Relaxed structures: MgGeO3

In MgGeO3, one Ge atom in 6 was replaced by V, Fe or Nb. All runs used one cell of 30 atoms, in which the atoms and the lattice relaxed.

V substituting for Ge in MgGeO3 (Cmcm), 1 in 6, spin-polarized, relaxed in r2SCAN:
{"group": "C2/m", "cell": {"a": 9.33, "b": 8.453, "c": 6.954, "beta": 90.98}, "sites": [["Ge", "2c", 0, 0, 0.5], ["Ge", "4g", 0, 0.3336, 0], ["Ge", "4h", 0, 0.3337, 0.5], ["Mg", "4i", 0.2403, 0.5, 0.7569], ["Mg", "8j", 0.2415, 0.1672, 0.745], ["O", "4i", 0.0828, 0, 0.7512], ["O", "4i", 0.1306, 0.5, 0.4418], ["O", "4i", 0.1315, 0.5, 0.0617], ["O", "8j", 0.0839, 0.3331, 0.7511], ["O", "8j", 0.1307, 0.1665, 0.444], ["O", "8j", 0.1307, 0.1711, 0.0689], ["V", "2a", 0, 0, 0]]}

V substituting for Ge in MgGeO3 (Cmcm), 1 in 6, spin-polarized, relaxed in PBEsol:
{"group": "C2/m", "cell": {"a": 9.344, "b": 8.482, "c": 6.966, "beta": 91.04}, "sites": [["Ge", "2c", 0, 0, 0.5], ["Ge", "4g", 0, 0.3335, 0], ["Ge", "4h", 0, 0.3337, 0.5], ["Mg", "4i", 0.241, 0.5, 0.7575], ["Mg", "8j", 0.2412, 0.1669, 0.7447], ["O", "4i", 0.0823, 0, 0.7516], ["O", "4i", 0.1315, 0.5, 0.4423], ["O", "4i", 0.1327, 0.5, 0.0617], ["O", "8j", 0.0845, 0.3331, 0.7513], ["O", "8j", 0.1305, 0.1699, 0.0688], ["O", "8j", 0.1316, 0.1666, 0.4444], ["V", "2a", 0, 0, 0]]}

V substituting for Ge in MgGeO3 (Cmcm), 1 in 6, spin-polarized, relaxed in HSE06:
{"group": "C2/m", "cell": {"a": 9.327, "b": 8.436, "c": 6.943, "beta": 90.96}, "sites": [["Ge", "2c", 0, 0, 0.5], ["Ge", "4g", 0, 0.3335, 0], ["Ge", "4h", 0, 0.3336, 0.5], ["Mg", "4i", 0.2395, 0.5, 0.7558], ["Mg", "8j", 0.2408, 0.1673, 0.7457], ["O", "4i", 0.0824, 0, 0.7519], ["O", "4i", 0.13, 0.5, 0.442], ["O", "4i", 0.1307, 0.5, 0.0617], ["O", "8j", 0.0835, 0.3331, 0.7512], ["O", "8j", 0.13, 0.1664, 0.4444], ["O", "8j", 0.1301, 0.1706, 0.0683], ["V", "2a", 0, 0, 0]]}

Fe substituting for Ge in MgGeO3 (Cmcm), 1 in 6, spin-polarized, relaxed in r2SCAN:
{"group": "C2/m", "cell": {"a": 9.358, "b": 8.46, "c": 6.911, "beta": 90.08}, "sites": [["Fe", "2a", 0, 0, 0], ["Ge", "2c", 0, 0, 0.5], ["Ge", "4g", 0, 0.3332, 0], ["Ge", "4h", 0, 0.3334, 0.5], ["Mg", "4i", 0.2405, 0.5, 0.2505], ["Mg", "8j", 0.2404, 0.1671, 0.241], ["O", "4i", 0.0819, 0, 0.2441], ["O", "4i", 0.1306, 0.5, 0.5614], ["O", "4i", 0.1312, 0.5, 0.9423], ["O", "8j", 0.0833, 0.333, 0.2509], ["O", "8j", 0.1303, 0.1642, 0.5575], ["O", "8j", 0.1335, 0.1735, 0.9363]]}

Fe substituting for Ge in MgGeO3 (Cmcm), 1 in 6, spin-polarized, relaxed in PBEsol (doubtful):
{"group": "C2/m", "cell": {"a": 9.323, "b": 8.456, "c": 6.93, "beta": 90.15}, "sites": [["Fe", "2a", 0, 0, 0], ["Ge", "2c", 0, 0, 0.5], ["Ge", "4g", 0, 0.3324, 0], ["Ge", "4h", 0, 0.3343, 0.5], ["Mg", "4i", 0.2442, 0.5, 0.2341], ["Mg", "8j", 0.2393, 0.1659, 0.253], ["O", "4i", 0.0807, 0, 0.2471], ["O", "4i", 0.1317, 0.5, 0.5632], ["O", "4i", 0.133, 0.5, 0.9418], ["O", "8j", 0.0848, 0.3339, 0.2507], ["O", "8j", 0.1297, 0.1664, 0.9404], ["O", "8j", 0.132, 0.1662, 0.5594]]}

Nb substituting for Ge in MgGeO3 (Cmcm), 1 in 6, spin-polarized, relaxed in r2SCAN:
{"group": "C2/m", "cell": {"a": 9.371, "b": 8.588, "c": 7.04, "beta": 92.36}, "sites": [["Ge", "2c", 0, 0, 0.5], ["Ge", "4g", 0, 0.339, 0], ["Ge", "4h", 0, 0.3331, 0.5], ["Mg", "4i", 0.2361, 0.5, 0.7326], ["Mg", "8j", 0.2433, 0.1693, 0.7416], ["Nb", "2a", 0, 0, 0], ["O", "4i", 0.0897, 0, 0.7457], ["O", "4i", 0.1301, 0.5, 0.4459], ["O", "4i", 0.1305, 0.5, 0.0651], ["O", "8j", 0.0845, 0.3336, 0.7489], ["O", "8j", 0.1297, 0.1656, 0.4463], ["O", "8j", 0.131, 0.183, 0.0745]]}

Nb substituting for Ge in MgGeO3 (Cmcm), 1 in 6, spin-polarized, relaxed in PBEsol:
{"group": "C2/m", "cell": {"a": 9.386, "b": 8.616, "c": 7.053, "beta": 92.4}, "sites": [["Ge", "2c", 0, 0, 0.5], ["Ge", "4g", 0, 0.3389, 0], ["Ge", "4h", 0, 0.3332, 0.5], ["Mg", "4i", 0.2363, 0.5, 0.7365], ["Mg", "8j", 0.2431, 0.169, 0.7402], ["Nb", "2a", 0, 0, 0], ["O", "4i", 0.089, 0, 0.7465], ["O", "4i", 0.1311, 0.5, 0.4463], ["O", "4i", 0.1322, 0.5, 0.065], ["O", "8j", 0.0849, 0.3333, 0.7496], ["O", "8j", 0.1307, 0.1658, 0.4472], ["O", "8j", 0.1308, 0.1801, 0.0751]]}

Nb substituting for Ge in MgGeO3 (Cmcm), 1 in 6, spin-polarized, relaxed in HSE06:
{"group": "C2/m", "cell": {"a": 9.372, "b": 8.569, "c": 7.03, "beta": 92.38}, "sites": [["Ge", "2c", 0, 0, 0.5], ["Ge", "4g", 0, 0.339, 0], ["Ge", "4h", 0, 0.3329, 0.5], ["Mg", "4i", 0.2354, 0.5, 0.7283], ["Mg", "8j", 0.2425, 0.1695, 0.7441], ["Nb", "2a", 0, 0, 0], ["O", "4i", 0.0894, 0, 0.7465], ["O", "4i", 0.1293, 0.5, 0.446], ["O", "4i", 0.1295, 0.5, 0.0655], ["O", "8j", 0.0843, 0.3338, 0.7487], ["O", "8j", 0.129, 0.1653, 0.4466], ["O", "8j", 0.1304, 0.1831, 0.074]]}
